Relaxed structures: PbHgSTe

One point defect at a time was put into PbHgSTe: S vacancy; Pb-on-Hg antisite. The perfect cell has 32 atoms. Its lattice was held, and the atoms relaxed.

A neutral S vacancy in PbHgSTe (R3m), 32-atom cell, relaxed in r2SCAN (VASP):
{"group": "R3m", "cell": {"a": 9.707, "c": 38.355}, "sites": [["Hg", "3a", 0, 0, 0.002], ["Hg", "3a", 0, 0, 0.5308], ["Hg", "9b", 0.0026, 0.5013, 0.0027], ["Hg", "9b", 0.1742, 0.3485, 0.8293], ["Pb", "3a", 0, 0, 0.2336], ["Pb", "3a", 0, 0, 0.7364], ["Pb", "9b", 0.0002, 0.5001, 0.7373], ["Pb", "9b", 0.1684, 0.3369, 0.5685], ["S", "3a", 0, 0, 0.0697], ["S", "9b", 0.0003, 0.5002, 0.0702], ["S", "9b", 0.0134, 0.5067, 0.5683], ["Te", "3a", 0, 0, 0.3135], ["Te", "3a", 0, 0, 0.8159], ["Te", "9b", 0.0026, 0.5013, 0.3149], ["Te", "9b", 0.1719, 0.3438, 0.1503]]}

A neutral S vacancy in PbHgSTe (R3m), 32-atom cell, relaxed in LDA (Quantum ESPRESSO):
{"group": "R3m", "cell": {"a": 9.485, "c": 36.639}, "sites": [["Hg", "3a", 0, 0, 0.0004], ["Hg", "3a", 0, 0, 0.5287], ["Hg", "9b", 0.0062, 0.5031, 0.0023], ["Hg", "9b", 0.1722, 0.3444, 0.8317], ["Pb", "3a", 0, 0, 0.2281], ["Pb", "3a", 0, 0, 0.7342], ["Pb", "9b", 0.0003, 0.5001, 0.7349], ["Pb", "9b", 0.1676, 0.3352, 0.5657], ["S", "3a", 0, 0, 0.0711], ["S", "9b", 0.0085, 0.5042, 0.5723], ["S", "9b", 0.1667, 0.3335, 0.406], ["Te", "3a", 0, 0, 0.3117], ["Te", "3a", 0, 0, 0.8168], ["Te", "9b", 0.0045, 0.5022, 0.3147], ["Te", "9b", 0.1729, 0.3457, 0.1507]]}

A neutral Pb-on-Hg antisite in PbHgSTe (R3m), 32-atom cell, relaxed in r2SCAN (VASP):
{"group": "R3m", "cell": {"a": 9.707, "c": 38.355}, "sites": [["Hg", "3a", 0, 0, 0.9994], ["Hg", "9b", 0.0056, 0.5028, 0.0038], ["Hg", "9b", 0.0101, 0.505, 0.5049], ["Pb", "3a", 0, 0, 0.2339], ["Pb", "3a", 0, 0, 0.4923], ["Pb", "3a", 0, 0, 0.7339], ["Pb", "9b", 0.0032, 0.5016, 0.7362], ["Pb", "9b", 0.1669, 0.3339, 0.57], ["S", "3a", 0, 0, 0.0676], ["S", "3a", 0, 0, 0.5637], ["S", "9b", 0.1669, 0.3339, 0.9064], ["S", "9b", 0.167, 0.334, 0.4061], ["Te", "3a", 0, 0, 0.3152], ["Te", "3a", 0, 0, 0.815], ["Te", "9b", 0.0048, 0.5024, 0.3166], ["Te", "9b", 0.0317, 0.5158, 0.8158]]}

A neutral Pb-on-Hg antisite in PbHgSTe (R3m), 32-atom cell, relaxed in LDA (Quantum ESPRESSO):
{"group": "R3m", "cell": {"a": 9.485, "c": 36.639}, "sites": [["Hg", "3a", 0, 0, 0.9993], ["Hg", "9b", 0.0117, 0.5058, 0.0039], ["Hg", "9b", 0.0206, 0.5103, 0.5057], ["Pb", "3a", 0, 0, 0.2279], ["Pb", "3a", 0, 0, 0.4902], ["Pb", "3a", 0, 0, 0.7269], ["Pb", "9b", 0.0022, 0.5011, 0.7351], ["Pb", "9b", 0.1672, 0.3344, 0.5686], ["S", "3a", 0, 0, 0.07], ["S", "3a", 0, 0, 0.564], ["S", "9b", 0.1688, 0.3376, 0.9091], ["S", "9b", 0.1689, 0.3378, 0.4088], ["Te", "3a", 0, 0, 0.3127], ["Te", "3a", 0, 0, 0.8112], ["Te", "9b", 0.006, 0.503, 0.3175], ["Te", "9b", 0.0336, 0.5168, 0.8173]]}
